Crystal record: SrCo2Ga2 (I4/mmm)

SrCo2Ga2 was modelled from BaIr2Sn2 (I4/mmm) by replacing Ir by Co, then replacing Ba by Sr, then replacing Sn by Ga.

r2SCAN: meta-GGA DFT (our DFT code), gave the structure
PBEsol: plane-wave DFT (our DFT code), relaxed for itself
SevenNet-0: machine-learned potential, relaxed for itself
HSE06: hybrid DFT (our DFT code), relaxed for itself

Computing times, on virtual CPUs of a shared AMD EPYC server
Method | k-points | One run
r2SCAN (our DFT code) | 9×9×9 | 47 s on 1 CPU
PBEsol (our DFT code) | 9×9×9 | 33 s on 1 CPU
r2SCAN-L (VASP) | 9×9×9 | not given
MS2 (VASP) | 9×9×9 | not given
HSE06 (our DFT code) | 7×7×7 | 48 s on 4 CPUs
SevenNet-0 | n/a | under 1 s on 1 CPU
PBEsol+DMFT (w2dynamics) | 10×10×10 | not given
One run is the wall time to compute the 5-atom cell from scratch, at fixed geometry with those k-points, plus any analysis of its bands, orbitals and charges, which differs between methods. DMFT's k-points and times are for primitive cells, which can have fewer atoms, and one run covers its bands and all the iterations of its loop.

The properties listed below are for a state with no moment on Co. HSE06 tends to make a metal's bands too wide and its moments too large, so a GGA is often nearer to measurement. The density of states is a broadened average over interpolated bands, and can be 20% or more from the value at the Fermi level itself.

Property | r2SCAN | PBEsol | SevenNet-0 | HSE06
Formation energy (eV/atom) | −0.144 | −0.222 | −0.228 | 0.013
Volume per atom (Å³) | 17.89 | 17.33 | 17.99 | 17.99
Bulk modulus (GPa) | n/a | 72 | 75 | 58
Density of states at E_F (states/eV per atom) | 0.35 | 0.42 | n/a | n/a
Shear modulus (GPa) | n/a | 38 | 24 | 45
Debye temperature from elasticity (K) | n/a | 308 | 247 | 332
Highest phonon at Γ (cm⁻¹) | 290 | 287 | 268 | 298

It has no band gap in r2SCAN, and the states at the Fermi level are mainly Co d and Ga p. Dynamical mean-field theory (PBEsol+DMFT in w2dynamics; U = 7.3 eV and J = 0.88 eV on Co d) describes the paramagnet at 600 K. Such results depend on U and J. The paramagnet is a Fermi liquid. It has a mass enhancement of 1.3 and no large unscreened d moment.

At 0 K, r2SCAN finds no imaginary vibration at the zone centre.

The crystal is tetragonal (I4/mmm). Its primitive cell in extended XYZ format, in Å:
5
Lattice="0 -4.1696 0 -4.1696 0 0 2.0848 -2.0848 -5.1451" pbc="T T T"
Ga -2.085 -2.085 -1.532
Ga 0 -4.17 -3.613
Sr 0 0 0
Co -2.085 -4.17 -2.573
Co 0 -2.085 -2.573